Relaxed structures: CrRu2Co

One point defect at a time was put into CrRu2Co: Ru-on-Cr antisite; Co vacancy; Ru-on-Co antisite. The perfect cell has 32 atoms. Its lattice was held, and the atoms relaxed.

CrRu2Co (P4/mmm), spin-polarized, relaxed in r2SCAN+rVV10 (doubtful):
{"group": "P4/mmm", "cell": {"a": 3.757, "c": 3.578}, "sites": [["Co", "1c", 0.5, 0.5, 0], ["Cr", "1a", 0, 0, 0], ["Ru", "2e", 0, 0.5, 0.5]]}

A neutral Ru-on-Cr antisite in CrRu2Co (P4/mmm), 32-atom cell, spin-polarized, relaxed in r2SCAN (doubtful):
{"group": "I4/mmm", "cell": {"a": 7.545, "c": 14.373}, "sites": [["Co", "8f", 0.25, 0.25, 0.25], ["Co", "8h", 0.2491, 0.2491, 0], ["Cr", "2b", 0, 0, 0.5], ["Cr", "4c", 0, 0.5, 0], ["Cr", "4d", 0, 0.5, 0.25], ["Cr", "4e", 0, 0, 0.2513], ["Ru", "2a", 0, 0, 0], ["Ru", "16n", 0, 0.2497, 0.1258], ["Ru", "16n", 0, 0.2511, 0.3749]]}

A neutral Ru-on-Cr antisite in CrRu2Co (P4/mmm), 32-atom cell, spin-polarized, relaxed in PBEsol:
{"group": "I4/mmm", "cell": {"a": 7.346, "c": 14.267}, "sites": [["Co", "8f", 0.25, 0.25, 0.25], ["Co", "8h", 0.2496, 0.2496, 0], ["Cr", "2b", 0, 0, 0.5], ["Cr", "4c", 0, 0.5, 0], ["Cr", "4d", 0, 0.5, 0.25], ["Cr", "4e", 0, 0, 0.251], ["Ru", "2a", 0, 0, 0], ["Ru", "16n", 0, 0.2499, 0.3751], ["Ru", "16n", 0, 0.2524, 0.1266]]}

A neutral Ru-on-Cr antisite in CrRu2Co (P4/mmm), 32-atom cell, spin-polarized, relaxed in r2SCAN+rVV10 (doubtful):
{"group": "I4/mmm", "cell": {"a": 7.514, "c": 14.313}, "sites": [["Co", "8f", 0.25, 0.25, 0.25], ["Co", "8h", 0.2492, 0.2492, 0], ["Cr", "2b", 0, 0, 0.5], ["Cr", "4c", 0, 0.5, 0], ["Cr", "4d", 0, 0.5, 0.25], ["Cr", "4e", 0, 0, 0.2513], ["Ru", "2a", 0, 0, 0], ["Ru", "16n", 0, 0.25, 0.1259], ["Ru", "16n", 0, 0.251, 0.3749]]}

A neutral Co vacancy in CrRu2Co (P4/mmm), 32-atom cell, spin-polarized, relaxed in r2SCAN (doubtful):
{"group": "I4/mmm", "cell": {"a": 7.545, "c": 14.373}, "sites": [["Co", "2b", 0, 0, 0.5], ["Co", "4c", 0, 0.5, 0], ["Co", "4d", 0, 0.5, 0.25], ["Co", "4e", 0, 0, 0.2481], ["Cr", "8f", 0.25, 0.25, 0.25], ["Cr", "8h", 0.2499, 0.2499, 0.5], ["Ru", "16n", 0, 0.2488, 0.124], ["Ru", "16n", 0, 0.2494, 0.3747]]}

A neutral Co vacancy in CrRu2Co (P4/mmm), 32-atom cell, spin-polarized, relaxed in PBEsol:
{"group": "I4/mmm", "cell": {"a": 7.346, "c": 14.267}, "sites": [["Co", "2a", 0, 0, 0], ["Co", "4c", 0, 0.5, 0], ["Co", "4d", 0, 0.5, 0.25], ["Co", "4e", 0, 0, 0.252], ["Cr", "8f", 0.25, 0.25, 0.25], ["Cr", "8h", 0.248, 0.248, 0], ["Ru", "16n", 0, 0.2479, 0.3774], ["Ru", "16n", 0, 0.2494, 0.1254]]}

A neutral Co vacancy in CrRu2Co (P4/mmm), 32-atom cell, spin-polarized, relaxed in r2SCAN+rVV10 (doubtful):
{"group": "I4/mmm", "cell": {"a": 7.514, "c": 14.313}, "sites": [["Co", "2a", 0, 0, 0], ["Co", "4c", 0, 0.5, 0], ["Co", "4d", 0, 0.5, 0.25], ["Co", "4e", 0, 0, 0.2519], ["Cr", "8f", 0.25, 0.25, 0.25], ["Cr", "8h", 0.2496, 0.2496, 0], ["Ru", "16n", 0, 0.2486, 0.3763], ["Ru", "16n", 0, 0.2495, 0.1253]]}

A neutral Ru-on-Co antisite in CrRu2Co (P4/mmm), 32-atom cell, spin-polarized, relaxed in r2SCAN (doubtful):
{"group": "I4/mmm", "cell": {"a": 7.545, "c": 14.373}, "sites": [["Co", "2b", 0, 0, 0.5], ["Co", "4c", 0, 0.5, 0], ["Co", "4d", 0, 0.5, 0.25], ["Co", "4e", 0, 0, 0.2501], ["Cr", "8f", 0.25, 0.25, 0.25], ["Cr", "8h", 0.2492, 0.2492, 0], ["Ru", "2a", 0, 0, 0], ["Ru", "16n", 0, 0.2499, 0.375], ["Ru", "16n", 0, 0.2536, 0.127]]}

A neutral Ru-on-Co antisite in CrRu2Co (P4/mmm), 32-atom cell, spin-polarized, relaxed in PBEsol:
{"group": "I4/mmm", "cell": {"a": 7.346, "c": 14.267}, "sites": [["Co", "2a", 0, 0, 0], ["Co", "4c", 0, 0.5, 0], ["Co", "4d", 0, 0.5, 0.25], ["Co", "4e", 0, 0, 0.2499], ["Cr", "8f", 0.25, 0.25, 0.25], ["Cr", "8h", 0.2478, 0.2478, 0], ["Ru", "2b", 0, 0, 0.5], ["Ru", "16n", 0, 0.2499, 0.1253], ["Ru", "16n", 0, 0.2532, 0.3728]]}

A neutral Ru-on-Co antisite in CrRu2Co (P4/mmm), 32-atom cell, spin-polarized, relaxed in r2SCAN+rVV10 (doubtful):
{"group": "I4/mmm", "cell": {"a": 7.514, "c": 14.313}, "sites": [["Co", "2a", 0, 0, 0], ["Co", "4c", 0, 0.5, 0], ["Co", "4d", 0, 0.5, 0.25], ["Co", "4e", 0, 0, 0.2498], ["Cr", "8f", 0.25, 0.25, 0.25], ["Cr", "8h", 0.2494, 0.2494, 0.5], ["Ru", "2b", 0, 0, 0.5], ["Ru", "16n", 0, 0.25, 0.125], ["Ru", "16n", 0, 0.2537, 0.3729]]}
